Y6AsBi3Sb2 (C2)

Y6AsBi3Sb2 was derived from Y6AsSb5 (C2/m) by replacing 60% of the Sb by Bi in an ordered pattern.

The geometry is from r2SCAN (VASP, 450 eV cutoff) under symmetry constraints. Single-point runs followed with TM (VASP). Values from PBEsol (GPAW) and the machine-learned potential SevenNet-l3i5 follow a separate relaxation.

Computing times, on virtual CPUs of a shared AMD EPYC server
Method | k-points | One run
r2SCAN (VASP) | 5×5×5 | not given
r2SCAN (GPAW) | 5×5×5 | 17 min on 8 CPUs
PBEsol (GPAW) | 5×5×5 | 5.5 min on 8 CPUs
TM (VASP) | 5×5×5 | not given
HSE06 (VASP) | 6×6×6 | not given
SevenNet-l3i5 | n/a | under 1 s on 1 CPU
One run is the wall time to compute the 12-atom cell from scratch, at fixed geometry with those k-points, plus any analysis of its bands, orbitals and charges, which differs between methods. HSE06 (VASP) takes its exact exchange from every second k-point along each axis.

TM is Tao and Mo's meta-GGA, which comes from an expansion of the density matrix. The density of states is a broadened average over interpolated bands, and can be 20% or more from the value at the Fermi level itself.

Monoclinic, C2 (No. 5), with a = 7.603 Å, b = 13.146 Å, c = 7.595 Å, β = 109.4°
As 2b (0, 0.5003, 1/2)
Y 4c (0.237, 0.4970, 0.255), 4c (0.240, 0.3404, 0.741), 4c (0.260, 0.1627, 0.259)
Bi 2a (0, 0.0010, 0), 2a (0, 0.6705, 0), 2b (0, 0.1650, 1/2)
Sb 2a (0, 0.3290, 0), 2b (0, 0.8341, 1/2)

Property | r2SCAN | PBEsol | SevenNet-l3i5 | TM
Formation energy (eV/atom) | −1.331 | −1.141 | −1.076 | n/a
Volume per atom (Å³) | 29.83 | 28.54 | 30.08 | n/a
Bulk modulus (GPa) | n/a | n/a | 57 | n/a
Density of states within 0.4 eV of E_F (states/eV per atom) | 0.13 | 0.18 | n/a | 0.17

It has no band gap in r2SCAN, and the states at the Fermi level are mainly Y d and Bi p. It has none in HSE06 either.

At 0 K, SevenNet-l3i5 finds no imaginary vibration at the zone centre.